Relaxed structures: Ni3Al

The amount of Fe in Ni3Al was varied, by putting it in place of one Al atom in cells of 32 and 16 atoms. In each cell the atoms and the lattice relaxed.

Fe substituting for Al in Ni3Al (Pm-3m), 12.5% Fe, spin-polarized, relaxed in r2SCAN (VASP):
{"group": "Pm-3m", "cell": {"a": 7.049}, "sites": [["Al", "1b", 0.5, 0.5, 0.5], ["Al", "3c", 0, 0.5, 0.5], ["Al", "3d", 0, 0, 0.5], ["Fe", "1a", 0, 0, 0], ["Ni", "12i", 0, 0.2492, 0.2492], ["Ni", "12j", 0.2498, 0.2498, 0.5]]}

Fe substituting for Al in Ni3Al (Pm-3m), 12.5% Fe, spin-polarized, relaxed in PBEsol (VASP):
{"group": "Pm-3m", "cell": {"a": 7.029}, "sites": [["Al", "1b", 0.5, 0.5, 0.5], ["Al", "3c", 0, 0.5, 0.5], ["Al", "3d", 0, 0, 0.5], ["Fe", "1a", 0, 0, 0], ["Ni", "12i", 0, 0.2483, 0.2483], ["Ni", "12j", 0.2497, 0.2497, 0.5]]}

Fe substituting for Al in Ni3Al (Pm-3m), 25% Fe, spin-polarized, relaxed in r2SCAN (VASP):
{"group": "Im-3m", "cell": {"a": 7.046}, "sites": [["Al", "6b", 0, 0, 0.5], ["Fe", "2a", 0, 0, 0], ["Ni", "24h", 0, 0.2493, 0.2493]]}

Fe substituting for Al in Ni3Al (Pm-3m), 25% Fe, spin-polarized, relaxed in PBEsol (VASP):
{"group": "Im-3m", "cell": {"a": 7.022}, "sites": [["Al", "6b", 0, 0, 0.5], ["Fe", "2a", 0, 0, 0], ["Ni", "24h", 0, 0.2486, 0.2486]]}
